Relaxed structures: Ca2Pd4InSn

One point defect at a time was put into Ca2Pd4InSn: Sn vacancy; Ca-on-Sn antisite. The perfect cell has 32 atoms. Its lattice was held, and the atoms relaxed.

Ca2Pd4InSn (P-3m1), relaxed in r2SCAN:
{"group": "P-3m1", "cell": {"a": 4.581, "c": 9.079}, "sites": [["Ca", "2d", "1/3", "2/3", 0.7505], ["In", "1a", 0, 0, 0], ["Pd", "2d", "1/3", "2/3", 0.0765], ["Pd", "2d", "1/3", "2/3", 0.425], ["Sn", "1b", 0, 0, 0.5]]}

Ca2Pd4InSn (P-3m1), relaxed in PBEsol:
{"group": "P-3m1", "cell": {"a": 4.552, "c": 8.937}, "sites": [["Ca", "2d", "1/3", "2/3", 0.7511], ["In", "1a", 0, 0, 0], ["Pd", "2d", "1/3", "2/3", 0.0788], ["Pd", "2d", "1/3", "2/3", 0.4231], ["Sn", "1b", 0, 0, 0.5]]}

A neutral Sn vacancy in Ca2Pd4InSn (P-3m1), 32-atom cell, relaxed in r2SCAN:
{"group": "P-3m1", "cell": {"a": 9.162, "c": 9.079}, "sites": [["Ca", "2d", "1/3", "2/3", 0.2528], ["Ca", "6i", 0.1619, 0.3239, 0.747], ["In", "1a", 0, 0, 0], ["In", "3e", 0, 0.5, 0], ["Pd", "2d", "1/3", "2/3", 0.5893], ["Pd", "2d", "1/3", "2/3", 0.9209], ["Pd", "6i", 0.1668, 0.3336, 0.077], ["Pd", "6i", 0.1706, 0.3411, 0.4238], ["Sn", "3f", 0, 0.5, 0.5]]}

A neutral Sn vacancy in Ca2Pd4InSn (P-3m1), 32-atom cell, relaxed in PBEsol:
{"group": "P-3m1", "cell": {"a": 9.104, "c": 8.937}, "sites": [["Ca", "2d", "1/3", "2/3", 0.2526], ["Ca", "6i", 0.1619, 0.3237, 0.7473], ["In", "1a", 0, 0, 0], ["In", "3e", 0, 0.5, 0], ["Pd", "2d", "1/3", "2/3", 0.5889], ["Pd", "2d", "1/3", "2/3", 0.9196], ["Pd", "6i", 0.1668, 0.3337, 0.0785], ["Pd", "6i", 0.1697, 0.3394, 0.4227], ["Sn", "3f", 0, 0.5, 0.5]]}

A neutral Ca-on-Sn antisite in Ca2Pd4InSn (P-3m1), 32-atom cell, relaxed in r2SCAN:
{"group": "P-3m1", "cell": {"a": 9.162, "c": 9.079}, "sites": [["Ca", "1b", 0, 0, 0.5], ["Ca", "2d", "1/3", "2/3", 0.2492], ["Ca", "6i", 0.1707, 0.3413, 0.7534], ["In", "1a", 0, 0, 0], ["In", "3e", 0, 0.5, 0], ["Pd", "2d", "1/3", "2/3", 0.5843], ["Pd", "2d", "1/3", "2/3", 0.9277], ["Pd", "6i", 0.1661, 0.3321, 0.0837], ["Pd", "6i", 0.173, 0.3461, 0.4174], ["Sn", "3f", 0, 0.5, 0.5]]}

A neutral Ca-on-Sn antisite in Ca2Pd4InSn (P-3m1), 32-atom cell, relaxed in PBEsol:
{"group": "P-3m1", "cell": {"a": 9.104, "c": 8.937}, "sites": [["Ca", "1b", 0, 0, 0.5], ["Ca", "2d", "1/3", "2/3", 0.2489], ["Ca", "6i", 0.1701, 0.3403, 0.7534], ["In", "1a", 0, 0, 0], ["In", "3e", 0, 0.5, 0], ["Pd", "2d", "1/3", "2/3", 0.5851], ["Pd", "2d", "1/3", "2/3", 0.925], ["Pd", "6i", 0.1662, 0.3323, 0.0843], ["Pd", "6i", 0.1727, 0.3453, 0.4167], ["Sn", "3f", 0, 0.5, 0.5]]}
